Orthorhombic TiMo6Ga from first principles

TiMo6Ga was modelled from TiNb6Ga (Amm2) by replacing Nb by Mo.

How was it computed?
Our DFT code relaxed the cell in r2SCAN, with our DFT code's soft PAW datasets, plane waves to 500 eV, Gaussian smearing of 0.1 eV. A copy was also relaxed with PBEsol (our DFT code).

Computing times, on virtual CPUs of a shared AMD EPYC server
Method | k-points | One run
r2SCAN (our DFT code) | 11×6×6 | 84 s on 1 CPU
PBEsol (our DFT code) | 11×6×6 | 53 s on 1 CPU
rMS-RPBEl (VASP) | 11×6×6 | not given
r2SCAN+SOC (our DFT code) | 11×6×6 | 2.1 min on 2 CPUs
HSE06 (our DFT code) | 9×5×5 | 80 s on 4 CPUs
HSE03+SOC (our DFT code) | 9×5×5 | 2.9 min on 16 CPUs
One run is the wall time to compute the 8-atom cell from scratch, at fixed geometry with those k-points, plus any analysis of its bands, orbitals and charges, which differs between methods.

The resistivity is only the part that phonons cause in a perfect, ordered crystal, by the Boltzmann equation with harmonic phonons and no thermal expansion. In tests, half of 74 compounds measured 1.1 to 2 times r2SCAN's value, or 1.2 to 2.1 times PBEsol's, in part from their defects. A quarter measured more, carbides often several times as much, and a few about a third less than was computed. The mean over directions is the inverse of the mean conductivity, and is near a polycrystal's value.

Where are the atoms?
The crystal is orthorhombic (Amm2). Its primitive cell in extended XYZ format, in Å:
8
Lattice="3.176 0 0 0 4.4373 4.4182 0 -4.4373 4.4182" pbc="T T T"
Ti 0 0 8.806
Ga 1.588 0 2.226
Mo 0 0 4.468
Mo 1.588 0 6.623
Mo 0 2.244 2.248
Mo 0 -2.244 2.248
Mo 1.588 -2.192 4.418
Mo 1.588 2.192 4.418

What does the calculation predict?
Method | Formation energy (eV/atom) | Volume per atom (Å³) | Resistivity from phonons at 300 K (mean over directions), in μΩ cm | Bulk modulus (GPa)
r2SCAN | −0.067 | 15.57 | 60.8 | n/a
PBEsol | −0.072 | 15.24 | 51.4 | 230

It has no band gap in r2SCAN, and the states at the Fermi level are mainly Mo d. It has none in HSE06 or HSE03+SOC either.

What is known of its stability?
At 0 K, r2SCAN finds no imaginary vibration in a supercell of 128 atoms.